Hexagonal TaWAs2 from first principles

This crystal was modelled from TaWP2 (P-6m2; itself made from TaN by substitution) by replacing P by As.

Structure relaxed by PBE in the program VASP. Relaxed separately: the machine-learned potential MACE-MPA-0.

Computing times, on virtual CPUs of a shared server
Method | k-points | One run
PBE (VASP) | 13×13×6 | 36 s on 1 CPU
r2SCAN (VASP) | 13×13×6 | 1.7 min on 1 CPU
MACE-MPA-0 | n/a | under 1 s on 1 CPU
One run is the wall time to compute the 4-atom cell from scratch, at fixed geometry with those k-points, plus any analysis of its bands, orbitals and charges, which differs between methods.

The plasma energy is the unscreened one, from the bands' slopes on the Fermi surface, which was sampled on a fine grid of its own, and not on the k-mesh. It is not the plasmon's energy, which is shifted by transitions between bands. Among metals that have been measured, Drude fits to optical data mostly come within 10% of such values for simple and noble metals. They are up to about 40% lower for transition metals and their compounds, and lower still for strongly correlated ones. The mean over directions is a root mean square. Spin-orbit coupling can matter with Ta and W: in tests on metals with 5d elements, it lowered the plasma energy by 5% typically and 17% at most. The product ρλ of resistivity and mean free path follows from the Fermi surface alone, which was sampled on a fine grid of its own, and not on the k-mesh. It assumes one mean free path λ for all electrons, and gives neither ρ nor λ by itself. The smaller it is, the less resistivity a thin film's or wire's surfaces add. As a guide to real films it is rough: among metals that have been measured, fits to resistivity against thickness match it for some, and are larger for most, at times tenfold. The mean over directions is a harmonic one. Spin-orbit coupling can matter with Ta and W: in tests on W and Pt, it raised ρλ by 10 to 25%.

Formation energy (eV/atom): PBE gives −0.185, MACE-MPA-0 gives −0.160
Volume per atom (Å³): PBE gives 17.02, MACE-MPA-0 gives 16.62
Drude plasma energy (mean over directions), in eV: PBE gives 4.35
Resistivity times mean free path, ρλ (mean over directions), in 10⁻¹⁶ Ω m²: PBE gives 13.1

It has no band gap in PBE, and the states at the Fermi level are mainly W d and Ta d.

At 0 K, PBE finds no imaginary vibration at the zone centre.

The crystal is hexagonal (P-6m2). Its primitive cell in POSCAR format:
TaWAs2
1.0
3.3843 0 0
-1.6921 2.9309 0
0 0 6.865
As Ta W
2 1 1
Direct
0.6667 0.3333 0.7447
0.6667 0.3333 0.2553
0 0 0
0 0 0.5